Relaxed structures: BaSr3Zn2

A uniaxial stress strained BaSr3Zn2 along [001]. Positive strain is tensile. The atoms and the rest of the lattice relaxed, so that the only stress is the imposed one.

BaSr3Zn2 (P4mm), relaxed in PBEsol+D3(BJ) (VASP):
{"group": "P4mm", "cell": {"a": 3.847, "c": 13.842}, "sites": [["Ba", "1a", 0, 0, 0.0017], ["Sr", "1a", 0, 0, 0.27], ["Sr", "1b", 0.5, 0.5, 0.4989], ["Sr", "1b", 0.5, 0.5, 0.7614], ["Zn", "1a", 0, 0, 0.6305], ["Zn", "1b", 0.5, 0.5, 0.1424]]}

BaSr3Zn2 (P4mm), relaxed in r2SCAN+SOC (our DFT code):
{"group": "P4mm", "cell": {"a": 3.996, "c": 14.601}, "sites": [["Ba", "1a", 0, 0, 0.0063], ["Sr", "1a", 0, 0, 0.2678], ["Sr", "1b", 0.5, 0.5, 0.5014], ["Sr", "1b", 0.5, 0.5, 0.7557], ["Zn", "1a", 0, 0, 0.6289], ["Zn", "1b", 0.5, 0.5, 0.1448]]}

BaSr3Zn2 (P4mm), relaxed in HSE06 (our DFT code):
{"group": "P4mm", "cell": {"a": 4.054, "c": 14.709}, "sites": [["Ba", "1a", 0, 0, 0.0057], ["Sr", "1a", 0, 0, 0.2677], ["Sr", "1b", 0.5, 0.5, 0.499], ["Sr", "1b", 0.5, 0.5, 0.759], ["Zn", "1a", 0, 0, 0.63], ["Zn", "1b", 0.5, 0.5, 0.1435]]}

BaSr3Zn2 (P4mm), -1% uniaxial strain along [001], relaxed in r2SCAN (our DFT code):
{"group": "P4mm", "cell": {"a": 4.003, "c": 14.455}, "sites": [["Ba", "1a", 0, 0, 0.0058], ["Sr", "1a", 0, 0, 0.2681], ["Sr", "1b", 0.5, 0.5, 0.501], ["Sr", "1b", 0.5, 0.5, 0.7563], ["Zn", "1a", 0, 0, 0.6289], ["Zn", "1b", 0.5, 0.5, 0.1449]]}

BaSr3Zn2 (P4mm), -1% uniaxial strain along [001], relaxed in PBEsol (our DFT code):
{"group": "P4mm", "cell": {"a": 3.934, "c": 14.06}, "sites": [["Ba", "1a", 0, 0, 0.0034], ["Sr", "1a", 0, 0, 0.269], ["Sr", "1b", 0.5, 0.5, 0.4999], ["Sr", "1b", 0.5, 0.5, 0.7599], ["Zn", "1a", 0, 0, 0.6302], ["Zn", "1b", 0.5, 0.5, 0.1426]]}

BaSr3Zn2 (P4mm), -1% uniaxial strain along [001], relaxed in PBEsol+D3(BJ) (VASP):
{"group": "P4mm", "cell": {"a": 3.855, "c": 13.704}, "sites": [["Ba", "1a", 0, 0, 0.0012], ["Sr", "1a", 0, 0, 0.2702], ["Sr", "1b", 0.5, 0.5, 0.4985], ["Sr", "1b", 0.5, 0.5, 0.7619], ["Zn", "1a", 0, 0, 0.6307], ["Zn", "1b", 0.5, 0.5, 0.1424]]}

BaSr3Zn2 (P4mm), -1% uniaxial strain along [001], relaxed in r2SCAN+SOC (our DFT code):
{"group": "P4mm", "cell": {"a": 4.003, "c": 14.455}, "sites": [["Ba", "1a", 0, 0, 0.0058], ["Sr", "1a", 0, 0, 0.2681], ["Sr", "1b", 0.5, 0.5, 0.5009], ["Sr", "1b", 0.5, 0.5, 0.7563], ["Zn", "1a", 0, 0, 0.6289], ["Zn", "1b", 0.5, 0.5, 0.1449]]}

BaSr3Zn2 (P4mm), -1% uniaxial strain along [001], relaxed in HSE06 (our DFT code):
{"group": "P4mm", "cell": {"a": 4.061, "c": 14.562}, "sites": [["Ba", "1a", 0, 0, 0.0051], ["Sr", "1a", 0, 0, 0.2681], ["Sr", "1b", 0.5, 0.5, 0.4985], ["Sr", "1b", 0.5, 0.5, 0.7596], ["Zn", "1a", 0, 0, 0.63], ["Zn", "1b", 0.5, 0.5, 0.1436]]}

BaSr3Zn2 (P4mm), +1% uniaxial strain along [001], relaxed in r2SCAN (our DFT code):
{"group": "P4mm", "cell": {"a": 3.99, "c": 14.747}, "sites": [["Ba", "1a", 0, 0, 0.0069], ["Sr", "1a", 0, 0, 0.2674], ["Sr", "1b", 0.5, 0.5, 0.5021], ["Sr", "1b", 0.5, 0.5, 0.7551], ["Zn", "1a", 0, 0, 0.6288], ["Zn", "1b", 0.5, 0.5, 0.1446]]}

BaSr3Zn2 (P4mm), +1% uniaxial strain along [001], relaxed in PBEsol (our DFT code):
{"group": "P4mm", "cell": {"a": 3.92, "c": 14.344}, "sites": [["Ba", "1a", 0, 0, 0.0045], ["Sr", "1a", 0, 0, 0.2683], ["Sr", "1b", 0.5, 0.5, 0.5009], ["Sr", "1b", 0.5, 0.5, 0.7586], ["Zn", "1a", 0, 0, 0.63], ["Zn", "1b", 0.5, 0.5, 0.1425]]}

BaSr3Zn2 (P4mm), +1% uniaxial strain along [001], relaxed in PBEsol+D3(BJ) (VASP):
{"group": "P4mm", "cell": {"a": 3.84, "c": 13.981}, "sites": [["Ba", "1a", 0, 0, 0.0021], ["Sr", "1a", 0, 0, 0.2698], ["Sr", "1b", 0.5, 0.5, 0.4994], ["Sr", "1b", 0.5, 0.5, 0.7608], ["Zn", "1a", 0, 0, 0.6304], ["Zn", "1b", 0.5, 0.5, 0.1424]]}

BaSr3Zn2 (P4mm), +1% uniaxial strain along [001], relaxed in r2SCAN+SOC (our DFT code):
{"group": "P4mm", "cell": {"a": 3.99, "c": 14.747}, "sites": [["Ba", "1a", 0, 0, 0.0069], ["Sr", "1a", 0, 0, 0.2674], ["Sr", "1b", 0.5, 0.5, 0.502], ["Sr", "1b", 0.5, 0.5, 0.7551], ["Zn", "1a", 0, 0, 0.6288], ["Zn", "1b", 0.5, 0.5, 0.1446]]}

BaSr3Zn2 (P4mm), +1% uniaxial strain along [001], relaxed in HSE06 (our DFT code):
{"group": "P4mm", "cell": {"a": 4.047, "c": 14.856}, "sites": [["Ba", "1a", 0, 0, 0.0063], ["Sr", "1a", 0, 0, 0.2673], ["Sr", "1b", 0.5, 0.5, 0.4995], ["Sr", "1b", 0.5, 0.5, 0.7585], ["Zn", "1a", 0, 0, 0.6299], ["Zn", "1b", 0.5, 0.5, 0.1435]]}

BaSr3Zn2 (P4mm), +2% uniaxial strain along [001], relaxed in r2SCAN (our DFT code):
{"group": "P4mm", "cell": {"a": 3.984, "c": 14.893}, "sites": [["Ba", "1a", 0, 0, 0.0076], ["Sr", "1a", 0, 0, 0.267], ["Sr", "1b", 0.5, 0.5, 0.5026], ["Sr", "1b", 0.5, 0.5, 0.7544], ["Zn", "1a", 0, 0, 0.6288], ["Zn", "1b", 0.5, 0.5, 0.1445]]}

BaSr3Zn2 (P4mm), +2% uniaxial strain along [001], relaxed in PBEsol (our DFT code):
{"group": "P4mm", "cell": {"a": 3.913, "c": 14.486}, "sites": [["Ba", "1a", 0, 0, 0.0051], ["Sr", "1a", 0, 0, 0.2679], ["Sr", "1b", 0.5, 0.5, 0.5015], ["Sr", "1b", 0.5, 0.5, 0.758], ["Zn", "1a", 0, 0, 0.6299], ["Zn", "1b", 0.5, 0.5, 0.1425]]}

BaSr3Zn2 (P4mm), +2% uniaxial strain along [001], relaxed in PBEsol+D3(BJ) (VASP):
{"group": "P4mm", "cell": {"a": 3.833, "c": 14.119}, "sites": [["Ba", "1a", 0, 0, 0.0026], ["Sr", "1a", 0, 0, 0.2695], ["Sr", "1b", 0.5, 0.5, 0.4998], ["Sr", "1b", 0.5, 0.5, 0.7603], ["Zn", "1a", 0, 0, 0.6303], ["Zn", "1b", 0.5, 0.5, 0.1424]]}

BaSr3Zn2 (P4mm), +2% uniaxial strain along [001], relaxed in r2SCAN+SOC (our DFT code):
{"group": "P4mm", "cell": {"a": 3.984, "c": 14.893}, "sites": [["Ba", "1a", 0, 0, 0.0076], ["Sr", "1a", 0, 0, 0.267], ["Sr", "1b", 0.5, 0.5, 0.5025], ["Sr", "1b", 0.5, 0.5, 0.7545], ["Zn", "1a", 0, 0, 0.6288], ["Zn", "1b", 0.5, 0.5, 0.1445]]}

BaSr3Zn2 (P4mm), +2% uniaxial strain along [001], relaxed in HSE06 (our DFT code):
{"group": "P4mm", "cell": {"a": 4.04, "c": 15.004}, "sites": [["Ba", "1a", 0, 0, 0.0069], ["Sr", "1a", 0, 0, 0.2669], ["Sr", "1b", 0.5, 0.5, 0.5], ["Sr", "1b", 0.5, 0.5, 0.7579], ["Zn", "1a", 0, 0, 0.6298], ["Zn", "1b", 0.5, 0.5, 0.1434]]}

BaSr3Zn2 (P4mm), +2% uniaxial strain along [001], other dimensions held, relaxed in r2SCAN (our DFT code):
{"group": "P4mm", "cell": {"a": 3.997, "c": 14.893}, "sites": [["Ba", "1a", 0, 0, 0.0077], ["Sr", "1a", 0, 0, 0.267], ["Sr", "1b", 0.5, 0.5, 0.5026], ["Sr", "1b", 0.5, 0.5, 0.7544], ["Zn", "1a", 0, 0, 0.6287], ["Zn", "1b", 0.5, 0.5, 0.1445]]}

BaSr3Zn2 (P4mm), +2% uniaxial strain along [001], other dimensions held, relaxed in PBEsol (our DFT code):
{"group": "P4mm", "cell": {"a": 3.927, "c": 14.486}, "sites": [["Ba", "1a", 0, 0, 0.0052], ["Sr", "1a", 0, 0, 0.2679], ["Sr", "1b", 0.5, 0.5, 0.5015], ["Sr", "1b", 0.5, 0.5, 0.7579], ["Zn", "1a", 0, 0, 0.6299], ["Zn", "1b", 0.5, 0.5, 0.1425]]}

BaSr3Zn2 (P4mm), +2% uniaxial strain along [001], other dimensions held, relaxed in PBEsol+D3(BJ) (VASP):
{"group": "P4mm", "cell": {"a": 3.847, "c": 14.119}, "sites": [["Ba", "1a", 0, 0, 0.0027], ["Sr", "1a", 0, 0, 0.2694], ["Sr", "1b", 0.5, 0.5, 0.4998], ["Sr", "1b", 0.5, 0.5, 0.7602], ["Zn", "1a", 0, 0, 0.6304], ["Zn", "1b", 0.5, 0.5, 0.1424]]}

BaSr3Zn2 (P4mm), +2% uniaxial strain along [001], other dimensions held, relaxed in r2SCAN+SOC (our DFT code):
{"group": "P4mm", "cell": {"a": 3.996, "c": 14.893}, "sites": [["Ba", "1a", 0, 0, 0.0077], ["Sr", "1a", 0, 0, 0.267], ["Sr", "1b", 0.5, 0.5, 0.5025], ["Sr", "1b", 0.5, 0.5, 0.7545], ["Zn", "1a", 0, 0, 0.6288], ["Zn", "1b", 0.5, 0.5, 0.1445]]}

BaSr3Zn2 (P4mm), +2% uniaxial strain along [001], other dimensions held, relaxed in HSE06 (our DFT code):
{"group": "P4mm", "cell": {"a": 4.053, "c": 15.004}, "sites": [["Ba", "1a", 0, 0, 0.007], ["Sr", "1a", 0, 0, 0.2669], ["Sr", "1b", 0.5, 0.5, 0.5], ["Sr", "1b", 0.5, 0.5, 0.7578], ["Zn", "1a", 0, 0, 0.6298], ["Zn", "1b", 0.5, 0.5, 0.1434]]}
